Relaxed structures: ScN

Shear strain was applied to ScN between [001] and [110]. The strain is the decrease of the right angle between them, in hundredths of a radian. Only the atoms relaxed in the strained cells.

ScN (Fm-3m), +0.75% shear strain between [001] and [110], relaxed in PBE (VASP):
{"group": "C2/m", "cell": {"a": 5.514, "b": 3.195, "c": 3.195, "beta": 124.98}, "sites": [["N", "2d", 0, 0.5, 0.5], ["Sc", "2a", 0, 0, 0]]}

ScN (Fm-3m), +1.5% shear strain between [001] and [110], relaxed in PBE (VASP):
{"group": "C2/m", "cell": {"a": 5.494, "b": 3.195, "c": 3.195, "beta": 124.69}, "sites": [["N", "2d", 0, 0.5, 0.5], ["Sc", "2a", 0, 0, 0]]}

ScN (Fm-3m), +2.25% shear strain between [001] and [110], relaxed in PBE (VASP):
{"group": "C2/m", "cell": {"a": 5.475, "b": 3.195, "c": 3.195, "beta": 124.4}, "sites": [["N", "2d", 0, 0.5, 0.5], ["Sc", "2a", 0, 0, 0]]}
